Computed properties of Rh3Co13 (Cmm2)

The starting structure is that of Co (P6_3/mmc), with 3/16 of the Co replaced by Rh in one ordered arrangement.

Structure relaxed by PBEsol in the program VASP. Also run on that structure: r2SCAN (VASP). Relaxed separately: the machine-learned potential SevenNet-0.

Computing times, on virtual CPUs of a shared Intel Xeon server
Method | k-points | One run
PBEsol (VASP) | 7×7×4 | 4.2 min on 12 CPUs
r2SCAN (VASP) | 7×7×4 | 9.1 min on 16 CPUs
SevenNet-0 | n/a | under 1 s on 1 CPU
One run is the wall time to compute the 16-atom cell from scratch, at fixed geometry with those k-points, plus any analysis of its bands, orbitals and charges, which differs between methods.

The density of states is a broadened average over interpolated bands, and can be 20% or more from the value at the Fermi level itself. The spins were started parallel, and another order may lie lower. The k-mesh alone can make changes of about 3% in the density of states, so its trend here is hardly resolved.

data_Rh3Co13
_symmetry_space_group_name_H-M 'Cmm2'
_symmetry_Int_Tables_number 35
_cell_length_a 5.06
_cell_length_b 8.054
_cell_length_c 8.673
_cell_angle_alpha 90
_cell_angle_beta 90
_cell_angle_gamma 90
loop_
_atom_site_label
_atom_site_fract_x
_atom_site_fract_y
_atom_site_fract_z
Co1 0.2527 0 0.1776
Co2 0 0 0.4174
Co3 0.25 0.25 0.3435
Co4 0.2462 0 0.6592
Co5 0 0.2506 0.5835
Co6 0.25 0.25 0.8227
Co7 0 0.5 0.4182
Co8 0 0 0.9063
Rh1 0 0.2448 0.0874
Rh2 0 0.5 0.9101

At 0 K, SevenNet-0 finds no imaginary vibration in a supercell of 64 atoms. In PBEsol it is unstable against its elements.

Property | PBEsol | SevenNet-0 | r2SCAN
Formation energy (eV/atom) | 0.034 | 0.005 | n/a
Spin moment per atom (μB) | 1.39 | n/a | 1.61
Volume per atom (Å³) | 11.05 | 11.39 | n/a
Bulk modulus (GPa) | n/a | 212 | n/a
Density of states within 0.4 eV of E_F (states/eV per atom) | 1.15 | n/a | 0.85

It has no band gap in PBEsol, and the states at the Fermi level are mainly Co d and Rh d.